Relaxed structures: InGaSb2

In InGaSb2, every Sb atom was replaced by P, As or Bi. Each began in the structure of InGaSb2, and the atoms and the lattice relaxed within its symmetry.

InGaAs2 (P-4m2), relaxed in LAK (VASP):
{"group": "P-4m2", "cell": {"a": 4.222, "c": 6.013}, "sites": [["As", "2g", 0, 0.5, 0.2308], ["Ga", "1a", 0, 0, 0], ["In", "1c", 0.5, 0.5, 0.5]]}

InGaBi2 (P-4m2), relaxed in LDA (GPAW):
{"group": "P-4m2", "cell": {"a": 4.546, "c": 6.454}, "sites": [["Bi", "2g", 0, 0.5, 0.2338], ["Ga", "1a", 0, 0, 0], ["In", "1c", 0.5, 0.5, 0.5]]}

InGaBi2 (P-4m2), relaxed in LAK (VASP):
{"group": "P-4m2", "cell": {"a": 4.769, "c": 6.762}, "sites": [["Bi", "2g", 0, 0.5, 0.2343], ["Ga", "1a", 0, 0, 0], ["In", "1c", 0.5, 0.5, 0.5]]}

InGaAs2 (P-4m2), held on the lattice of InGaSb2, relaxed in LAK (VASP):
{"group": "P-4m2", "cell": {"a": 4.577, "c": 6.515}, "sites": [["As", "2g", 0, 0.5, 0.2345], ["Ga", "1a", 0, 0, 0], ["In", "1c", 0.5, 0.5, 0.5]]}
